ZrMo2Si2Ge (Pmn21)

ZrMo2Si2Ge was derived from HfMo2Si2Ge (Pmn21; itself made from HfMoSi by substitution) by replacing Hf by Zr.

Method
The geometry is from PBEsol (VASP, 500 eV cutoff) under symmetry constraints. Values from the machine-learned potential PET-OMat-S follow a separate relaxation.

Computing times, on virtual CPUs of a shared server
Method | k-points | One run
PBEsol (VASP) | 9×4×4 | 2.8 min on 4 CPUs
r2SCAN (VASP) | 9×4×4 | 4.4 min on 4 CPUs
HSE06 (VASP) | 5×2×2 | 8.4 min on 8 CPUs
PET-OMat-S | n/a | under 1 s on 1 CPU
One run is the wall time to compute the 12-atom cell from scratch, at fixed geometry with those k-points, plus any analysis of its bands, orbitals and charges, which differs between methods.

Structure
data_ZrMo2Si2Ge
_symmetry_space_group_name_H-M 'Pmn21'
_symmetry_Int_Tables_number 31
_cell_length_a 3.205
_cell_length_b 7.479
_cell_length_c 7.949
_cell_angle_alpha 90
_cell_angle_beta 90
_cell_angle_gamma 90
loop_
_atom_site_label
_atom_site_fract_x
_atom_site_fract_y
_atom_site_fract_z
Si1 0 0.4965 0.8947
Si2 0 0.061 0.6104
Ge1 0 0.3018 0.1471
Mo1 0 0.3992 0.605
Mo2 0 0.8308 0.874
Zr1 0 0.8022 0.3689

Properties
Formation energy (eV/atom): PBEsol gives −0.386, PET-OMat-S gives −0.299
Volume per atom (Å³): PBEsol gives 15.88, PET-OMat-S gives 16.44
Bulk modulus (GPa): PET-OMat-S gives 147

It has no band gap in PBEsol.

Stability
At 0 K, PET-OMat-S finds no imaginary vibration in a supercell of 48 atoms.